Relaxed structures: WSe2

Biaxial strain was applied to WSe2 in the (0001) plane. Positive strain is tensile. The atoms and the rest of the lattice relaxed, so that the only stress is the imposed one.

WSe2 (P63/mmc), relaxed in PBE+D3(BJ) (VASP):
{"group": "P6_3/mmc", "cell": {"a": 3.281, "c": 12.789}, "sites": [["Se", "4f", "1/3", "2/3", 0.6181], ["W", "2c", "1/3", "2/3", 0.25]]}

WSe2 (P63/mmc), relaxed in rev-vdW-DF2 (CP2K):
{"group": "P6_3/mmc", "cell": {"a": 3.317, "c": 13.205}, "sites": [["Se", "4f", "1/3", "2/3", 0.6222], ["W", "2c", "1/3", "2/3", 0.25]]}

WSe2 (P63/mmc), -0.75% biaxial strain in the (0001) plane, relaxed in PBE+D3(BJ) (VASP):
{"group": "P6_3/mmc", "cell": {"a": 3.256, "c": 12.828}, "sites": [["Se", "4f", "1/3", "2/3", 0.6178], ["W", "2c", "1/3", "2/3", 0.25]]}

WSe2 (P63/mmc), -0.75% biaxial strain in the (0001) plane, relaxed in rev-vdW-DF2 (CP2K):
{"group": "P6_3/mmc", "cell": {"a": 3.292, "c": 13.252}, "sites": [["Se", "4f", "1/3", "2/3", 0.6219], ["W", "2c", "1/3", "2/3", 0.25]]}

WSe2 (P63/mmc), -1.5% biaxial strain in the (0001) plane, relaxed in PBE+D3(BJ) (VASP):
{"group": "P6_3/mmc", "cell": {"a": 3.231, "c": 12.867}, "sites": [["Se", "4f", "1/3", "2/3", 0.6175], ["W", "2c", "1/3", "2/3", 0.25]]}

WSe2 (P63/mmc), -1.5% biaxial strain in the (0001) plane, relaxed in rev-vdW-DF2 (CP2K):
{"group": "P6_3/mmc", "cell": {"a": 3.267, "c": 13.3}, "sites": [["Se", "4f", "1/3", "2/3", 0.6217], ["W", "2c", "1/3", "2/3", 0.25]]}

WSe2 (P63/mmc), -2.25% biaxial strain in the (0001) plane, relaxed in PBE+D3(BJ) (VASP):
{"group": "P6_3/mmc", "cell": {"a": 3.207, "c": 12.905}, "sites": [["Se", "4f", "1/3", "2/3", 0.6171], ["W", "2c", "1/3", "2/3", 0.25]]}

WSe2 (P63/mmc), -2.25% biaxial strain in the (0001) plane, relaxed in r2SCAN+rVV10 (VASP):
{"group": "P6_3/mmc", "cell": {"a": 3.231, "c": 13.307}, "sites": [["Se", "4f", "1/3", "2/3", 0.6226], ["W", "2c", "1/3", "2/3", 0.25]]}

WSe2 (P63/mmc), -2.25% biaxial strain in the (0001) plane, relaxed in rev-vdW-DF2 (CP2K):
{"group": "P6_3/mmc", "cell": {"a": 3.242, "c": 13.346}, "sites": [["Se", "4f", "1/3", "2/3", 0.6214], ["W", "2c", "1/3", "2/3", 0.25]]}

WSe2 (P63/mmc), -2.25% biaxial strain in the (0001) plane, other dimensions held, relaxed in PBE+D3(BJ) (VASP):
{"group": "P6_3/mmc", "cell": {"a": 3.207, "c": 12.789}, "sites": [["Se", "4f", "1/3", "2/3", 0.6161], ["W", "2c", "1/3", "2/3", 0.25]]}

WSe2 (P63/mmc), -2.25% biaxial strain in the (0001) plane, other dimensions held, relaxed in rev-vdW-DF2 (CP2K):
{"group": "P6_3/mmc", "cell": {"a": 3.242, "c": 13.205}, "sites": [["Se", "4f", "1/3", "2/3", 0.6202], ["W", "2c", "1/3", "2/3", 0.25]]}
